AgNi2Sn (P4/mmm)

AgNi2Sn was built from PdNi2Sn (P4/mmm) by replacing Pd by Ag.

We optimised the atoms and lattice with plane-wave r2SCAN in our DFT code, keeping the symmetry. For comparison we relaxed it with PBEsol (our DFT code).

Computing times, on virtual CPUs of a shared AMD EPYC server
Method | k-points | One run
r2SCAN (our DFT code) | 10×10×11 | 28 s on 1 CPU
PBEsol (our DFT code) | 10×10×11 | 25 s on 1 CPU
r2SCAN+rVV10 (our DFT code) | 10×10×11 | 21 s on 1 CPU
SCAN+rVV10 (VASP) | 10×10×11 | not given
One run is the wall time to compute the 4-atom cell from scratch, at fixed geometry with those k-points, plus any analysis of its bands, orbitals and charges, which differs between methods.

A machine-learned potential finds that this structure, once disturbed, distorts and gains at least 6 meV per atom. The properties listed below are for a state with no moment on Ni. The plasma energy is the unscreened one, from the bands' slopes on the Fermi surface, which was sampled on a fine grid of its own, and not on the k-mesh. It is not the plasmon's energy, which is shifted by transitions between bands. Among metals that have been measured, Drude fits to optical data mostly come within 10% of such values for simple and noble metals. They are up to about 40% lower for transition metals and their compounds, and lower still for strongly correlated ones. The mean over directions is a root mean square. The product ρλ of resistivity and mean free path follows from the Fermi surface alone, which was sampled on a fine grid of its own, and not on the k-mesh. It assumes one mean free path λ for all electrons, and gives neither ρ nor λ by itself. The smaller it is, the less resistivity a thin film's or wire's surfaces add. As a guide to real films it is rough: among metals that have been measured, fits to resistivity against thickness match it for some, and are larger for most, at times tenfold. The mean over directions is a harmonic one.

The crystal is tetragonal (P4/mmm). Its primitive cell in fractional coordinates:
a, b, c = 4.121, 4.121, 3.391 Å; α, β, γ = 90°, 90°, 90°
Ni 0 0.5 0.5
Ni 0.5 0 0.5
Ag 0 0 0
Sn 0.5 0.5 0

Property | Method and value
Formation energy (eV/atom) | r2SCAN gives 0.055, PBEsol gives −0.049
Volume per atom (Å³) | r2SCAN gives 14.40, PBEsol gives 14.16
Drude plasma energy (mean over directions), in eV | r2SCAN gives 4.78, PBEsol gives 4.62
Resistivity times mean free path, ρλ (mean over directions), in 10⁻¹⁶ Ω m² | r2SCAN gives 9.9, PBEsol gives 9.9

It has no band gap in r2SCAN, and the states at the Fermi level are mainly Ni d. The hybrid HSE06 in our DFT code has no result, as its relaxation didn't settle in 14 steps.

At 0 K, PBEsol finds no imaginary vibration at the zone centre, though the machine-learned potential PET-OMat-S finds it unstable, with imaginary vibration in a supercell of 32 atoms (down to 46i cm⁻¹). In r2SCAN it is unstable against its elements.